Relaxed structures: ZrCr2Al4

Films of ZrCr2Al4 with (101) faces were cut to different thicknesses. Each has the bulk's composition, and bare surfaces. Indices refer to the conventional cell of the ordered crystal (I4/mmm). The in-plane lattice was held at the bulk's, and all atoms relaxed.

ZrCr2Al4 (I4/mmm), relaxed in PBEsol:
{"group": "I4/mmm", "cell": {"a": 6.434, "c": 4.979}, "sites": [["Al", "8h", 0.1975, 0.1975, 0.5], ["Cr", "4d", 0, 0.5, 0.25], ["Zr", "2a", 0, 0, 0]]}

The (101) surface of ZrCr2Al4 (I4/mmm), 3.9 Å film, relaxed in r2SCAN:
7
Lattice="5.2044 0.0001 0 -1.1992 5.0643 0 0 0 15.3823" pbc="T T F"
Al 1.385 0.564 6.439
Al 3.775 3.587 6.439
Cr 4.014 0.941 6.908
Zr 1.199 3.167 7.691
Cr 4.788 0.329 8.474
Al 2.213 0.706 8.944
Al 3.828 2.748 8.944

The (101) surface of ZrCr2Al4 (I4/mmm), 3.9 Å film, relaxed in PBEsol:
7
Lattice="5.1858 0 0 -1.195 5.0462 0 0 0 15.3823" pbc="T T F"
Al 1.384 0.574 6.435
Al 3.751 3.567 6.435
Cr 3.998 0.939 6.908
Zr 1.195 3.156 7.691
Cr 4.772 0.327 8.474
Al 2.201 0.692 8.947
Al 3.825 2.745 8.947

The (101) surface of ZrCr2Al4 (I4/mmm), 7.9 Å film, relaxed in r2SCAN:
14
Lattice="5.2044 0.0001 0 -1.1992 5.0643 0 0 0 19.3199" pbc="T T F"
Al 1.36 0.564 6.393
Al 3.769 3.611 6.393
Cr 3.954 0.989 6.876
Zr 1.245 3.131 7.574
Cr 4.927 0.219 8.579
Al 2.364 0.567 8.878
Al 3.998 2.634 8.878
Al 0.799 1.804 10.442
Al 2.434 3.871 10.442
Cr -0.13 4.219 10.741
Zr 3.552 1.307 11.745
Cr 0.843 3.449 12.444
Al 1.028 0.827 12.927
Al 3.437 3.874 12.927

The (101) surface of ZrCr2Al4 (I4/mmm), 7.9 Å film, relaxed in PBEsol:
14
Lattice="5.1858 0 0 -1.195 5.0462 0 0 0 19.3199" pbc="T T F"
Al 1.378 0.564 6.393
Al 3.759 3.576 6.393
Cr 3.959 0.97 6.9
Zr 1.246 3.116 7.596
Cr 4.912 0.217 8.578
Al 2.352 0.56 8.877
Al 3.988 2.628 8.877
Al 0.792 1.794 10.443
Al 2.428 3.862 10.443
Cr -0.132 4.205 10.742
Zr 3.534 1.306 11.724
Cr 0.821 3.452 12.42
Al 1.021 0.846 12.927
Al 3.402 3.858 12.927

The (101) surface of ZrCr2Al4 (I4/mmm), 11.8 Å film, relaxed in r2SCAN:
21
Lattice="5.2044 0.0001 0 -1.1992 5.0643 0 0 0 23.2574" pbc="T T F"
Al 1.369 0.554 6.385
Al 3.782 3.604 6.385
Cr 3.966 0.98 6.863
Zr 1.265 3.115 7.542
Cr 4.94 0.209 8.601
Al 2.372 0.555 8.856
Al 4.012 2.628 8.856
Al 0.827 1.83 10.415
Al 2.414 3.838 10.415
Cr -0.171 4.251 10.716
Zr 3.598 1.271 11.629
Cr 0.963 3.354 12.541
Al 1.165 0.711 12.843
Al 3.582 3.767 12.843
Al -0.381 1.986 14.401
Al 1.985 4.977 14.401
Cr 2.256 2.332 14.656
Zr -0.473 4.49 15.716
Cr 3.23 1.561 16.395
Al 0.622 1.987 16.873
Al 2.215 4.001 16.873

The (101) surface of ZrCr2Al4 (I4/mmm), 11.8 Å film, relaxed in PBEsol:
21
Lattice="5.1858 0 0 -1.195 5.0462 0 0 0 23.2574" pbc="T T F"
Al 1.385 0.554 6.385
Al 3.771 3.571 6.385
Cr 3.972 0.96 6.885
Zr 1.267 3.099 7.568
Cr 4.929 0.203 8.597
Al 2.364 0.546 8.858
Al 4.004 2.62 8.858
Al 0.821 1.814 10.417
Al 2.415 3.83 10.417
Cr -0.16 4.228 10.731
Zr 3.585 1.266 11.629
Cr 0.949 3.35 12.527
Al 1.164 0.718 12.84
Al 3.56 3.749 12.84
Al -0.38 1.986 14.4
Al 1.971 4.958 14.4
Cr 2.241 2.329 14.66
Zr -0.478 4.479 15.689
Cr 3.198 1.572 16.373
Al 0.599 1.978 16.873
Al 2.204 4.007 16.873
